Relaxed structures: Ba2CaPbNb4O12

One point defect at a time was put into Ba2CaPbNb4O12: Pb-on-Ba antisite; Nb vacancy. The perfect cell has 40 atoms. Its lattice was held, and the atoms relaxed.

Ba2CaPbNb4O12 (Fmmm), relaxed in r2SCAN:
{"group": "Fmmm", "cell": {"a": 8.134, "b": 8.134, "c": 16.231}, "sites": [["Ba", "8i", 0, 0, 0.2498], ["Ca", "4b", 0, 0, 0.5], ["Nb", "16j", 0.25, 0.25, 0.123], ["O", "8e", 0.25, 0.25, 0], ["O", "8f", 0.25, 0.25, 0.25], ["O", "16m", 0, 0.2469, 0.3784], ["O", "16n", 0.2479, 0, 0.3784], ["Pb", "4a", 0, 0, 0]]}

Ba2CaPbNb4O12 (Fmmm), relaxed in PBEsol:
{"group": "Fmmm", "cell": {"a": 8.089, "b": 8.089, "c": 16.144}, "sites": [["Ba", "8i", 0, 0, 0.2497], ["Ca", "4b", 0, 0, 0.5], ["Nb", "16j", 0.25, 0.25, 0.1234], ["O", "8e", 0.25, 0.25, 0], ["O", "8f", 0.25, 0.25, 0.25], ["O", "16m", 0, 0.2471, 0.3778], ["O", "16n", 0.2476, 0, 0.3779], ["Pb", "4a", 0, 0, 0]]}

A neutral Pb-on-Ba antisite in Ba2CaPbNb4O12 (Fmmm), 40-atom cell, relaxed in r2SCAN:
{"group": "Amm2", "cell": {"a": 8.134, "b": 8.134, "c": 16.231}, "sites": [["Ba", "2a", 0, 0, 0.7491], ["Ba", "2b", 0.5, 0, 0.2515], ["Ba", "2b", 0.5, 0, 0.7486], ["Ca", "2a", 0, 0, 0.4964], ["Ca", "2b", 0.5, 0, 0.0011], ["Nb", "8f", 0.2507, 0.2489, 0.1228], ["Nb", "8f", 0.2512, 0.2481, 0.8769], ["O", "4c", 0.2369, 0, 0.1228], ["O", "4c", 0.2464, 0, 0.3815], ["O", "4c", 0.2516, 0, 0.8742], ["O", "4c", 0.261, 0, 0.6205], ["O", "4d", 0, 0.2304, 0.6091], ["O", "4d", 0, 0.2433, 0.3876], ["O", "4e", 0.5, 0.2357, 0.1301], ["O", "4e", 0.5, 0.2473, 0.8689], ["O", "8f", 0.2339, 0.2463, 0.2496], ["O", "8f", 0.275, 0.2401, 0.9997], ["Pb", "2a", 0, 0, 0.0081], ["Pb", "2a", 0, 0, 0.2601], ["Pb", "2b", 0.5, 0, 0.5]]}

A neutral Pb-on-Ba antisite in Ba2CaPbNb4O12 (Fmmm), 40-atom cell, relaxed in PBEsol:
{"group": "Amm2", "cell": {"a": 8.089, "b": 8.089, "c": 16.144}, "sites": [["Ba", "2a", 0, 0, 0.7485], ["Ba", "2b", 0.5, 0, 0.2517], ["Ba", "2b", 0.5, 0, 0.7492], ["Ca", "2a", 0, 0, 0.4893], ["Ca", "2b", 0.5, 0, 0.0105], ["Nb", "8f", 0.2501, 0.2496, 0.123], ["Nb", "8f", 0.2517, 0.2478, 0.8766], ["O", "4c", 0.2409, 0, 0.1226], ["O", "4c", 0.2458, 0, 0.3824], ["O", "4c", 0.2504, 0, 0.8729], ["O", "4c", 0.2601, 0, 0.622], ["O", "4d", 0, 0.2325, 0.6101], ["O", "4d", 0, 0.2447, 0.3889], ["O", "4e", 0.5, 0.2363, 0.131], ["O", "4e", 0.5, 0.249, 0.8674], ["O", "8f", 0.233, 0.2455, 0.2498], ["O", "8f", 0.2765, 0.2397, 0.9997], ["Pb", "2a", 0, 0, 0.0047], ["Pb", "2a", 0, 0, 0.2558], ["Pb", "2b", 0.5, 0, 0.4991]]}

A neutral Nb vacancy in Ba2CaPbNb4O12 (Fmmm), 40-atom cell, relaxed in r2SCAN:
39
Lattice="0 -5.7518 -5.7518 0 5.7518 -5.7518 8.1154 -2.8759 -2.8759" pbc="T T T"
O 4.261 -2.876 -11.504
Nb 6.14 -2.876 -11.504
Ba 4.048 -0.105 -11.534
O 6.1 -4.346 -10.074
O 6.142 -1.403 -10.078
O 1.877 -1.249 -10.084
O 6.041 1.419 -10.08
Ba 4.037 -2.912 -8.738
Nb 6.212 -5.752 -8.628
O 8.109 -5.752 -8.628
O 0.001 0 -8.628
Nb 2.015 0 -8.628
O 4.042 0 -8.628
Nb 6.071 0 -8.628
O 7.991 0 -8.628
Ba 4.037 2.912 -8.518
Ca 0.273 2.714 -8.194
O 1.992 -1.608 -7.333
O 6.1 -7.157 -7.181
O 6.031 -4.318 -7.197
O 6.041 -1.419 -7.176
O 1.877 1.249 -7.171
O 6.142 1.403 -7.178
O 2.013 -4.43 -7.051
Pb 0.273 5.362 -5.856
Nb 1.982 -2.876 -5.752
O 4.033 -2.876 -5.752
Nb 6.069 -2.876 -5.752
O 8.032 -2.876 -5.752
Ba 4.048 0.105 -5.722
Pb 0.273 0.39 -5.648
O 2.013 -1.322 -4.453
O 6.031 -1.434 -4.306
O 1.992 -4.143 -4.17
O 1.788 1.475 -4.089
Ca 0.273 3.038 -3.309
Nb 1.997 0 -2.876
O 4.005 0 -2.876
O 1.788 -1.475 -1.663

A neutral Nb vacancy in Ba2CaPbNb4O12 (Fmmm), 40-atom cell, relaxed in PBEsol:
39
Lattice="0 -5.7198 -5.7198 0 5.7198 -5.7198 8.0719 -2.8599 -2.8599" pbc="T T T"
Ba 4.033 -0.11 -11.469
O 4.219 -2.86 -11.44
Nb 6.1 -2.86 -11.44
O 1.873 -1.21 -10.066
O 6.057 -4.318 -10.018
O 6.103 -1.398 -10.021
O 6.001 1.412 -10.022
Ba 4.025 -2.897 -8.687
Nb 6.163 -5.72 -8.58
O 8.065 -5.72 -8.58
O 0.001 0 -8.58
Nb 2.012 0 -8.58
O 4.021 0 -8.58
Nb 6.041 0 -8.58
O 7.961 0 -8.58
Ba 4.025 2.897 -8.472
Ca 0.293 2.662 -8.1
O 1.981 -1.631 -7.326
O 5.991 -4.288 -7.162
O 6.057 -7.121 -7.142
O 6.001 -1.412 -7.137
O 1.873 1.21 -7.094
O 6.103 1.398 -7.139
O 2.007 -4.44 -6.976
Pb 0.252 5.373 -5.852
Nb 1.97 -2.86 -5.72
O 4.005 -2.86 -5.72
Nb 6.026 -2.86 -5.72
O 7.995 -2.86 -5.72
Ba 4.033 0.11 -5.691
Pb 0.252 0.347 -5.587
O 2.007 -1.28 -4.464
O 5.991 -1.432 -4.278
O 1.981 -4.089 -4.113
O 1.792 1.499 -4.04
Ca 0.293 3.058 -3.339
Nb 1.991 0 -2.86
O 3.993 0 -2.86
O 1.792 -1.499 -1.68
